Relaxed structures: Ni2Cu3Al3

In Ni2Cu3Al3, every Al atom was replaced by Co or Ag. Each began in the structure of Ni2Cu3Al3, and the atoms and the lattice relaxed within its symmetry.

Ni2Cu3Co3 (P-6m2), held on the lattice of Ni2Cu3Al3, spin-polarized, relaxed in PBE (VASP):
{"group": "P-6m2", "cell": {"a": 4.049, "c": 7.501}, "sites": [["Co", "1f", "2/3", "1/3", 0.5], ["Co", "2h", "1/3", "2/3", 0.1566], ["Cu", "1e", "2/3", "1/3", 0], ["Cu", "2g", 0, 0, 0.3315], ["Ni", "1a", 0, 0, 0], ["Ni", "1d", "1/3", "2/3", 0.5]]}
